WTiSi4 (C2/m)

WTiSi4 was built from WMoSi4 (C2/m; itself made from WSi2 by substitution) by replacing Mo by Ti.

How was it computed?
GPAW relaxed the cell in LDA, with GPAW's LDA PAW data sets, plane waves to 550 eV, Gaussian smearing of 0.1 eV. A copy was also relaxed with the machine-learned potential PET-MAD-S 1.6.

Computing times, on virtual CPUs of a shared server
Method | k-points | One run
LDA (GPAW) | 12×12×6 | 2.7 min on 4 CPUs
PET-MAD-S 1.6 | n/a | under 1 s on 1 CPU
One run is the wall time to compute the 6-atom cell from scratch, at fixed geometry with those k-points, plus any analysis of its bands, orbitals and charges, which differs between methods.

The density of states is a broadened average over interpolated bands, and can be 20% or more from the value at the Fermi level itself.

What does the calculation predict?
Property | Method and value
Formation energy (eV/atom) | LDA gives −0.476, PET-MAD-S 1.6 gives −0.349
Volume per atom (Å³) | LDA gives 13.40, PET-MAD-S 1.6 gives 13.58
Bulk modulus (GPa) | PET-MAD-S 1.6 gives 157
Density of states at E_F (states/eV per atom) | LDA gives 0.32

It has no band gap in LDA, and the states at the Fermi level are mainly Ti d and W d. Local-orbital BLYP in the program SIESTA disagrees on the formation energy, giving −0.044 eV/atom.

What is known of its stability?
At 0 K, PET-MAD-S 1.6 finds no imaginary vibration in a supercell of 48 atoms.

Where are the atoms?
The crystal is monoclinic (C2/m). Its primitive cell in JSON:
{"lattice_angstrom": [[-1.6022, -1.5809, -3.959], [-1.6022, 1.5809, -3.959], [6.4198, 0.0, -0.0045]], "species": ["Si", "Si", "Si", "Si", "Ti", "W"], "fractional": [[0.6656, 0.6656, 0.8333], [0.3339, 0.3339, 0.6698], [0.6661, 0.6661, 0.3302], [0.3344, 0.3344, 0.1667], [0.0, 0.0, 0.5], [0.0, 0.0, 0.0]]}